Relaxed structures: HfTiNi2Si4

A uniaxial stress strained HfTiNi2Si4 along [100]. Positive strain is tensile. Indices refer to the conventional cell of the ordered crystal (Pm). The atoms and the rest of the lattice relaxed, so that the only stress is the imposed one.

HfTiNi2Si4 (Pm), -2% uniaxial strain along [100], relaxed in PBE (VASP):
{"group": "Pm", "cell": {"a": 5.8, "b": 2.944, "c": 6.712, "beta": 90.21}, "sites": [["Hf", "1b", 0.4972, 0.5, 0.3057], ["Ni", "1a", 0.0119, 0, 0.8158], ["Ni", "1a", 0.5022, 0, 0.6847], ["Si", "1a", 0.1651, 0, 0.4903], ["Si", "1a", 0.6832, 0, 0.0034], ["Si", "1b", 0.32, 0.5, 0.9174], ["Si", "1b", 0.8216, 0.5, 0.5897], ["Ti", "1b", 0.9986, 0.5, 0.1932]]}

HfTiNi2Si4 (Pm), -1% uniaxial strain along [100], relaxed in PBE (VASP):
{"group": "Pm", "cell": {"a": 5.86, "b": 2.931, "c": 6.689, "beta": 90.24}, "sites": [["Hf", "1b", 0.4968, 0.5, 0.3065], ["Ni", "1a", 0.0114, 0, 0.8165], ["Ni", "1a", 0.5028, 0, 0.6844], ["Si", "1a", 0.1656, 0, 0.4908], ["Si", "1a", 0.6836, 0, 0.0033], ["Si", "1b", 0.3194, 0.5, 0.9174], ["Si", "1b", 0.8218, 0.5, 0.5889], ["Ti", "1b", 0.9986, 0.5, 0.1923]]}

HfTiNi2Si4 (Pm), +1% uniaxial strain along [100], relaxed in PBE (VASP):
{"group": "Pm", "cell": {"a": 5.978, "b": 2.911, "c": 6.642, "beta": 90.29}, "sites": [["Hf", "1b", 0.4962, 0.5, 0.3078], ["Ni", "1a", 0.0106, 0, 0.8175], ["Ni", "1a", 0.5034, 0, 0.6842], ["Si", "1a", 0.1666, 0, 0.4916], ["Si", "1a", 0.6847, 0, 0.0032], ["Si", "1b", 0.318, 0.5, 0.9172], ["Si", "1b", 0.822, 0.5, 0.5874], ["Ti", "1b", 0.9987, 0.5, 0.191]]}

HfTiNi2Si4 (Pm), +2% uniaxial strain along [100], relaxed in PBE (VASP):
{"group": "Pm", "cell": {"a": 6.037, "b": 2.903, "c": 6.618, "beta": 90.32}, "sites": [["Hf", "1b", 0.4958, 0.5, 0.3084], ["Ni", "1a", 0.0102, 0, 0.8178], ["Ni", "1a", 0.5036, 0, 0.6843], ["Si", "1a", 0.167, 0, 0.4919], ["Si", "1a", 0.6853, 0, 0.0033], ["Si", "1b", 0.3171, 0.5, 0.917], ["Si", "1b", 0.822, 0.5, 0.5868], ["Ti", "1b", 0.9988, 0.5, 0.1905]]}

HfTiNi2Si4 (Pm), +2% uniaxial strain along [100], other dimensions held, relaxed in PBE (VASP):
{"group": "Pm", "cell": {"a": 6.037, "b": 2.919, "c": 6.666, "beta": 90.28}, "sites": [["Hf", "1b", 0.4962, 0.5, 0.3083], ["Ni", "1a", 0.0101, 0, 0.8168], ["Ni", "1a", 0.5031, 0, 0.6851], ["Si", "1a", 0.1672, 0, 0.4915], ["Si", "1a", 0.6854, 0, 0.0035], ["Si", "1b", 0.3172, 0.5, 0.917], ["Si", "1b", 0.8217, 0.5, 0.5873], ["Ti", "1b", 0.999, 0.5, 0.1906]]}
